Relaxed structures: ZrTi2C3

In ZrTi2C3, every Zr atom was replaced by Nb, Hf or Ta. Each began in the structure of ZrTi2C3, and the atoms and the lattice relaxed within its symmetry.

ZrTi2C3 (P-3m1), relaxed in WC (GPAW):
{"group": "P-3m1", "cell": {"a": 3.14, "c": 7.648}, "sites": [["C", "1b", 0, 0, 0.5], ["C", "2d", "1/3", "2/3", 0.1814], ["Ti", "2d", "1/3", "2/3", 0.6594], ["Zr", "1a", 0, 0, 0]]}

NbTi2C3 (P-3m1), relaxed in PBEsol (our DFT code):
{"group": "P-3m1", "cell": {"a": 3.08, "c": 7.513}, "sites": [["C", "1b", 0, 0, 0.5], ["C", "2d", "1/3", "2/3", 0.1723], ["Nb", "1a", 0, 0, 0], ["Ti", "2d", "1/3", "2/3", 0.6626]]}

NbTi2C3 (P-3m1), relaxed in WC (GPAW):
{"group": "P-3m1", "cell": {"a": 3.083, "c": 7.524}, "sites": [["C", "1b", 0, 0, 0.5], ["C", "2d", "1/3", "2/3", 0.1717], ["Nb", "1a", 0, 0, 0], ["Ti", "2d", "1/3", "2/3", 0.6628]]}

HfTi2C3 (P-3m1), relaxed in WC (GPAW):
{"group": "P-3m1", "cell": {"a": 3.129, "c": 7.624}, "sites": [["C", "1b", 0, 0, 0.5], ["C", "2d", "1/3", "2/3", 0.1792], ["Hf", "1a", 0, 0, 0], ["Ti", "2d", "1/3", "2/3", 0.6603]]}

TaTi2C3 (P-3m1), relaxed in WC (GPAW):
{"group": "P-3m1", "cell": {"a": 3.086, "c": 7.521}, "sites": [["C", "1b", 0, 0, 0.5], ["C", "2d", "1/3", "2/3", 0.1707], ["Ta", "1a", 0, 0, 0], ["Ti", "2d", "1/3", "2/3", 0.6622]]}

TaTi2C3 (P-3m1), held on the lattice of ZrTi2C3, relaxed in PBEsol (our DFT code):
{"group": "P-3m1", "cell": {"a": 3.136, "c": 7.642}, "sites": [["C", "1b", 0, 0, 0.5], ["C", "2d", "1/3", "2/3", 0.169], ["Ta", "1a", 0, 0, 0], ["Ti", "2d", "1/3", "2/3", 0.6624]]}

TaTi2C3 (P-3m1), held on the lattice of ZrTi2C3, relaxed in WC (GPAW):
{"group": "P-3m1", "cell": {"a": 3.14, "c": 7.648}, "sites": [["C", "1b", 0, 0, 0.5], ["C", "2d", "1/3", "2/3", 0.1691], ["Ta", "1a", 0, 0, 0], ["Ti", "2d", "1/3", "2/3", 0.6623]]}

TaTi2C3 (P-3m1), held on the lattice of ZrTi2C3, relaxed in r2SCAN (our DFT code):
{"group": "P-3m1", "cell": {"a": 3.162, "c": 7.708}, "sites": [["C", "1b", 0, 0, 0.5], ["C", "2d", "1/3", "2/3", 0.1677], ["Ta", "1a", 0, 0, 0], ["Ti", "2d", "1/3", "2/3", 0.6622]]}
